Relaxed structures: TaAs

The amount of Cd in TaAs was varied, by putting it in place of one Ta atom in cells of 36, 20 and 8 atoms. In each cell the atoms and the lattice relaxed.

TaAs (I41md), relaxed in rSCAN (GPAW):
{"group": "I4_1md", "cell": {"a": 3.439, "c": 11.739}, "sites": [["As", "4a", 0, 0, 0.4173], ["Ta", "4a", 0, 0, 0]]}

TaAs (I41md), relaxed in mBEEF (VASP):
{"group": "I4_1md", "cell": {"a": 3.409, "c": 11.543}, "sites": [["As", "4a", 0, 0, 0.4176], ["Ta", "4a", 0, 0, 0.9997]]}

Cd substituting for Ta in TaAs (I41md), 5.56% Cd, relaxed in r2SCAN (our DFT code):
{"group": "Imm2", "cell": {"a": 10.331, "b": 10.426, "c": 11.753}, "sites": [["As", "2a", 0, 0, 0.8345], ["As", "2b", 0, 0.5, 0.0845], ["As", "4c", 0.1629, 0.5, 0.3379], ["As", "4c", 0.1698, 0, 0.5847], ["As", "4d", 0, 0.1663, 0.0845], ["As", "4d", 0, 0.3281, 0.8335], ["As", "8e", 0.1685, 0.1638, 0.3334], ["As", "8e", 0.1726, 0.3248, 0.5818], ["Cd", "2b", 0, 0.5, 0.6599], ["Ta", "2a", 0, 0, 0.4183], ["Ta", "4c", 0.1657, 0.5, 0.9174], ["Ta", "4c", 0.1673, 0, 0.1651], ["Ta", "4d", 0, 0.1625, 0.6665], ["Ta", "4d", 0, 0.3252, 0.4173], ["Ta", "8e", 0.1642, 0.3347, 0.169], ["Ta", "8e", 0.1655, 0.1669, 0.9161]]}

Cd substituting for Ta in TaAs (I41md), 5.56% Cd, relaxed in PBEsol (our DFT code):
{"group": "Imm2", "cell": {"a": 10.288, "b": 10.385, "c": 11.612}, "sites": [["As", "2a", 0, 0, 0.8353], ["As", "2b", 0, 0.5, 0.0848], ["As", "4c", 0.163, 0.5, 0.3384], ["As", "4c", 0.1701, 0, 0.5849], ["As", "4d", 0, 0.1665, 0.0847], ["As", "4d", 0, 0.3292, 0.8327], ["As", "8e", 0.1682, 0.1639, 0.3339], ["As", "8e", 0.1723, 0.3243, 0.5826], ["Cd", "2b", 0, 0.5, 0.656], ["Ta", "2a", 0, 0, 0.4182], ["Ta", "4c", 0.1654, 0.5, 0.9168], ["Ta", "4c", 0.1669, 0, 0.1649], ["Ta", "4d", 0, 0.162, 0.6665], ["Ta", "4d", 0, 0.3262, 0.4176], ["Ta", "8e", 0.164, 0.3348, 0.169], ["Ta", "8e", 0.1656, 0.1671, 0.9156]]}

Cd substituting for Ta in TaAs (I41md), 5.56% Cd, relaxed in mBEEF (VASP):
{"group": "Imm2", "cell": {"a": 10.236, "b": 10.337, "c": 11.565}, "sites": [["As", "2a", 0, 0, 0.8349], ["As", "2b", 0, 0.5, 0.0848], ["As", "4c", 0.1627, 0.5, 0.3383], ["As", "4c", 0.1701, 0, 0.5849], ["As", "4d", 0, 0.1663, 0.0845], ["As", "4d", 0, 0.3283, 0.8333], ["As", "8e", 0.1683, 0.1637, 0.3337], ["As", "8e", 0.173, 0.3238, 0.5822], ["Cd", "2b", 0, 0.5, 0.6566], ["Ta", "2a", 0, 0, 0.4183], ["Ta", "4c", 0.1654, 0.5, 0.9172], ["Ta", "4c", 0.1671, 0, 0.1649], ["Ta", "4d", 0, 0.1622, 0.6666], ["Ta", "4d", 0, 0.3258, 0.4175], ["Ta", "8e", 0.1638, 0.3349, 0.1691], ["Ta", "8e", 0.1656, 0.1667, 0.9155]]}

Cd substituting for Ta in TaAs (I41md), 10% Cd, relaxed in r2SCAN (our DFT code):
20
Lattice="6.992 3.4454 0 3.4952 -6.8892 0 -5.2436 1.7219 -5.9064" pbc="T T T"
Ta -1.723 -1.747 -5.882
Ta 1.713 -1.704 -5.9
Ta -5.209 1.704 -5.9
Ta -1.773 1.747 -5.882
As 3.496 -1.722 -3.952
As -0.015 -5.156 -3.898
As 0.014 -1.733 -3.898
As -0.048 1.724 -3.923
As 3.544 1.721 -3.923
Ta -1.748 0 -2.957
Ta 1.797 -3.457 -2.942
Ta 5.221 -3.445 -2.944
Ta 1.77 0.001 -2.944
Ta 5.194 0.013 -2.942
As 5.243 -5.167 -0.975
As 5.165 -1.774 -1.004
As 8.816 -1.793 -0.99
As 1.827 -1.671 -1.004
As 5.167 1.794 -0.99
Cd 6.992 0.001 -0.075

Cd substituting for Ta in TaAs (I41md), 10% Cd, relaxed in PBEsol (our DFT code):
20
Lattice="6.9651 3.4302 0 3.4821 -6.8594 0 -5.2236 1.7146 -5.8318" pbc="T T T"
Ta -1.715 -1.741 -5.804
Ta 1.704 -1.693 -5.829
Ta -5.187 1.693 -5.829
Ta -1.768 1.74 -5.804
As 3.482 -1.715 -3.9
As -0.034 1.716 -3.876
As 3.517 1.714 -3.876
As -0.016 -5.131 -3.842
As 0.016 -1.729 -3.842
Ta 1.787 -3.443 -2.907
Ta 5.201 -3.429 -2.91
Ta -1.741 0 -2.928
Ta 1.764 0 -2.91
Ta 5.177 0.013 -2.907
As 5.223 -5.144 -0.959
As 5.14 -1.756 -0.982
As 8.786 -1.782 -0.971
As 1.825 -1.673 -0.982
As 5.144 1.783 -0.971
Cd 6.965 0 -0.105

Cd substituting for Ta in TaAs (I41md), 10% Cd, relaxed in mBEEF (VASP):
20
Lattice="6.934 3.4148 0 3.4663 -6.8281 0 -5.2001 1.7067 -5.8127" pbc="T T T"
Ta -1.711 -1.736 -5.784
Ta 1.696 -1.683 -5.807
Ta -5.162 1.683 -5.807
Ta -1.755 1.735 -5.784
As 3.467 -1.707 -3.886
As -0.042 1.713 -3.859
As 3.509 1.702 -3.859
As -0.016 -5.108 -3.831
As 0.015 -1.72 -3.831
Ta 1.776 -3.426 -2.894
Ta 5.177 -3.416 -2.899
Ta -1.733 0 -2.922
Ta 1.756 0.002 -2.899
Ta 5.157 0.012 -2.894
As 5.2 -5.121 -0.954
As 5.11 -1.759 -0.983
As 8.752 -1.783 -0.973
As 1.824 -1.655 -0.983
As 5.116 1.785 -0.973
Cd 6.934 0.001 -0.11

Cd substituting for Ta in TaAs (I41md), 10% Cd, relaxed in HSE06 (our DFT code):
20
Lattice="6.9816 3.4412 0 3.4861 -6.8728 0 -5.2338 1.7158 -5.8704" pbc="T T T"
Ta 1.707 -1.703 -5.864
Ta -5.197 1.701 -5.864
Ta -1.724 -1.744 -5.841
Ta -1.766 1.742 -5.841
As -0.018 -5.144 -3.872
As 0.014 -1.731 -3.872
As 3.489 -1.717 -3.925
As -0.041 1.72 -3.901
As 3.533 1.719 -3.901
Ta 1.791 -3.447 -2.925
Ta 5.211 -3.437 -2.926
Ta -1.745 -0.001 -2.943
Ta 1.767 0.004 -2.926
Ta 5.187 0.013 -2.925
As 5.232 -5.153 -0.968
As 5.15 -1.77 -0.991
As 8.803 -1.784 -0.983
As 1.828 -1.663 -0.991
As 5.156 1.791 -0.983
Cd 6.98 0.004 -0.1

Cd substituting for Ta in TaAs (I41md), 25% Cd, relaxed in r2SCAN (our DFT code):
8
Lattice="-3.5941 -3.3989 0 3.5932 -3.3982 0 1.797 1.6994 6.0739" pbc="T T T"
Cd 0 0 0.082
As 1.677 -3.489 2.054
As -1.678 -3.308 2.054
Ta 0.124 -1.705 3.051
Ta 3.469 -1.693 3.051
As 0 -3.399 5.009
As 0 0 4.999
Ta 1.797 -1.699 6.051

Cd substituting for Ta in TaAs (I41md), 25% Cd, relaxed in PBEsol (our DFT code):
8
Lattice="-3.6074 -3.3494 0 3.6073 -3.3495 0 1.8037 1.6747 5.9915" pbc="T T T"
Cd 0 0 0.08
As 1.687 -3.456 2.02
As -1.687 -3.243 2.02
Ta 0.147 -1.666 2.994
Ta 3.461 -1.683 2.994
As 0 -3.349 4.954
As 0 0 4.954
Ta 1.804 -1.675 5.979

Cd substituting for Ta in TaAs (I41md), 25% Cd, relaxed in rSCAN (GPAW):
8
Lattice="-3.5937 -3.399 0 3.5925 -3.3979 0 1.7969 1.6995 6.0672" pbc="T T T"
Cd 0 0 0.079
As 1.677 -3.487 2.051
As -1.679 -3.31 2.051
Ta 0.121 -1.704 3.047
Ta 3.471 -1.694 3.047
As -0.001 -3.398 5.005
As 0 0 4.995
Ta 1.796 -1.699 6.046

Cd substituting for Ta in TaAs (I41md), 25% Cd, relaxed in mBEEF (VASP):
8
Lattice="-3.6097 -3.3048 0 3.6147 -3.3103 0 1.8049 1.6524 6.0198" pbc="T T T"
Cd 0 0 0.119
As 1.669 -3.426 2.026
As -1.664 -3.189 2.026
Ta 3.444 -1.672 3.004
Ta 0.171 -1.638 3.004
As 0.002 -3.308 4.959
As 0 0 4.971
Ta 1.807 -1.655 6.008
